Computed properties of VIr7 (P-6m2)

This crystal was modelled from VCo7 (P-6m2) by replacing Co by Ir.

How was it computed?
Structure relaxed by r2SCAN in our DFT code. Also run on that structure: the hybrid HSE06 (VASP). Relaxed separately: PBEsol (our DFT code).

Computing times, on virtual CPUs of a shared AMD EPYC server
Method | k-points | One run
r2SCAN (our DFT code) | 8×8×9 | 53 s on 1 CPU
PBEsol (our DFT code) | 8×8×9 | 43 s on 1 CPU
TASK (VASP) | 8×8×9 | not given
r2SCAN+rVV10 (our DFT code) | 8×8×9 | 44 s on 1 CPU
HSE06 (VASP) | 6×6×8 | not given
One run is the wall time to compute the 8-atom cell from scratch, at fixed geometry with those k-points, plus any analysis of its bands, orbitals and charges, which differs between methods. HSE06 (VASP) takes its exact exchange from every second k-point along each axis.

HSE06 tends to make a metal's bands too wide and its moments too large, so a GGA is often nearer to measurement. The density of states is a broadened average over interpolated bands, and can be 20% or more from the value at the Fermi level itself.

Where are the atoms?
data_VIr7
_symmetry_space_group_name_H-M 'P-6m2'
_symmetry_Int_Tables_number 187
_cell_length_a 5.456
_cell_length_b 5.456
_cell_length_c 4.354
_cell_angle_alpha 90
_cell_angle_beta 90
_cell_angle_gamma 120
loop_
_atom_site_label
_atom_site_fract_x
_atom_site_fract_y
_atom_site_fract_z
V1 0.6667 0.3333 0
Ir1 0 0 0.5
Ir2 0.1656 0.3313 0
Ir3 0.0005 0.5003 0.5

What does the calculation predict?
Property | Method and value
Formation energy (eV/atom) | r2SCAN gives −0.226, PBEsol gives −0.216
Volume per atom (Å³) | r2SCAN gives 14.03, PBEsol gives 13.87
Bulk modulus (GPa) | r2SCAN gives 362, PBEsol gives 370
Density of states at E_F (states/eV per atom) | r2SCAN gives 0.83, HSE06 gives 0.52, PBEsol gives 0.85
Shear modulus (GPa) | r2SCAN gives 170, PBEsol gives 177

It has no band gap in r2SCAN, and the states at the Fermi level are mainly Ir d. It has none in HSE06 either. The machine-learned potential SevenNet-l3i5 disagrees on the shear modulus, giving 114 GPa. The hybrid HSE06 in our DFT code has no result, as its electronic state failed the program's own checks. The hybrid HISS in our DFT code has no result, as its electronic state failed the program's own checks.

What is known of its stability?
At 0 K, PBEsol finds no imaginary vibration at the zone centre.